Relaxed structures: TaRuAgAl

In TaRuAgAl, every Ru atom was replaced by Co, Ni, Cu or Ir. Each began in the structure of TaRuAgAl, and the atoms and the lattice relaxed within its symmetry.

TaRuAgAl (F-43m), unstable to distortion according to a learned potential, relaxed in r2SCAN (VASP):
{"group": "F-43m", "cell": {"a": 6.311}, "sites": [["Ag", "4d", 0.25, 0.25, 0.75], ["Al", "4b", 0, 0, 0.5], ["Ru", "4c", 0.25, 0.25, 0.25], ["Ta", "4a", 0, 0, 0]]}

TaRuAgAl (F-43m), unstable to distortion according to a learned potential, relaxed in PBEsol (Quantum ESPRESSO):
{"group": "F-43m", "cell": {"a": 6.278}, "sites": [["Ag", "4d", 0.25, 0.25, 0.75], ["Al", "4b", 0, 0, 0.5], ["Ru", "4c", 0.25, 0.25, 0.25], ["Ta", "4a", 0, 0, 0]]}

TaRuAgAl (F-43m), unstable to distortion according to a learned potential, relaxed in LDA (VASP):
{"group": "F-43m", "cell": {"a": 6.24}, "sites": [["Ag", "4d", 0.25, 0.25, 0.75], ["Al", "4b", 0, 0, 0.5], ["Ru", "4c", 0.25, 0.25, 0.25], ["Ta", "4a", 0, 0, 0]]}

TaCoAgAl (F-43m), relaxed in PBEsol (Quantum ESPRESSO):
{"group": "F-43m", "cell": {"a": 6.155}, "sites": [["Ag", "4d", 0.25, 0.25, 0.75], ["Al", "4b", 0, 0, 0.5], ["Co", "4c", 0.25, 0.25, 0.25], ["Ta", "4a", 0, 0, 0]]}

TaCoAgAl (F-43m), relaxed in LDA (VASP):
{"group": "F-43m", "cell": {"a": 6.113}, "sites": [["Ag", "4d", 0.25, 0.25, 0.75], ["Al", "4b", 0, 0, 0.5], ["Co", "4c", 0.25, 0.25, 0.25], ["Ta", "4a", 0, 0, 0]]}

TaNiAgAl (F-43m), relaxed in LDA (VASP):
{"group": "F-43m", "cell": {"a": 6.14}, "sites": [["Ag", "4d", 0.25, 0.25, 0.75], ["Al", "4b", 0, 0, 0.5], ["Ni", "4c", 0.25, 0.25, 0.25], ["Ta", "4a", 0, 0, 0]]}

TaCuAgAl (F-43m), unstable to distortion according to a learned potential, relaxed in PBEsol (Quantum ESPRESSO):
{"group": "F-43m", "cell": {"a": 6.245}, "sites": [["Ag", "4d", 0.25, 0.25, 0.75], ["Al", "4b", 0, 0, 0.5], ["Cu", "4c", 0.25, 0.25, 0.25], ["Ta", "4a", 0, 0, 0]]}

TaCuAgAl (F-43m), unstable to distortion according to a learned potential, relaxed in LDA (VASP):
{"group": "F-43m", "cell": {"a": 6.2}, "sites": [["Ag", "4d", 0.25, 0.25, 0.75], ["Al", "4b", 0, 0, 0.5], ["Cu", "4c", 0.25, 0.25, 0.25], ["Ta", "4a", 0, 0, 0]]}

TaIrAgAl (F-43m), unstable to distortion according to a learned potential, relaxed in PBEsol (Quantum ESPRESSO):
{"group": "F-43m", "cell": {"a": 6.301}, "sites": [["Ag", "4d", 0.25, 0.25, 0.75], ["Al", "4b", 0, 0, 0.5], ["Ir", "4c", 0.25, 0.25, 0.25], ["Ta", "4a", 0, 0, 0]]}

TaIrAgAl (F-43m), unstable to distortion according to a learned potential, relaxed in LDA (VASP):
{"group": "F-43m", "cell": {"a": 6.268}, "sites": [["Ag", "4d", 0.25, 0.25, 0.75], ["Al", "4b", 0, 0, 0.5], ["Ir", "4c", 0.25, 0.25, 0.25], ["Ta", "4a", 0, 0, 0]]}

TaCoAgAl (F-43m), held on the lattice of TaRuAgAl, spin-polarized, relaxed in r2SCAN (VASP):
{"group": "F-43m", "cell": {"a": 6.311}, "sites": [["Ag", "4d", 0.25, 0.25, 0.75], ["Al", "4b", 0, 0, 0.5], ["Co", "4c", 0.25, 0.25, 0.25], ["Ta", "4a", 0, 0, 0]]}

TaCoAgAl (F-43m), held on the lattice of TaRuAgAl, spin-polarized, relaxed in PBEsol (Quantum ESPRESSO) (doubtful):
{"group": "F-43m", "cell": {"a": 6.278}, "sites": [["Ag", "4d", 0.25, 0.25, 0.75], ["Al", "4b", 0, 0, 0.5], ["Co", "4c", 0.25, 0.25, 0.25], ["Ta", "4a", 0, 0, 0]]}

TaCoAgAl (F-43m), held on the lattice of TaRuAgAl, spin-polarized, relaxed in LDA (VASP) (doubtful):
{"group": "F-43m", "cell": {"a": 6.24}, "sites": [["Ag", "4d", 0.25, 0.25, 0.75], ["Al", "4b", 0, 0, 0.5], ["Co", "4c", 0.25, 0.25, 0.25], ["Ta", "4a", 0, 0, 0]]}
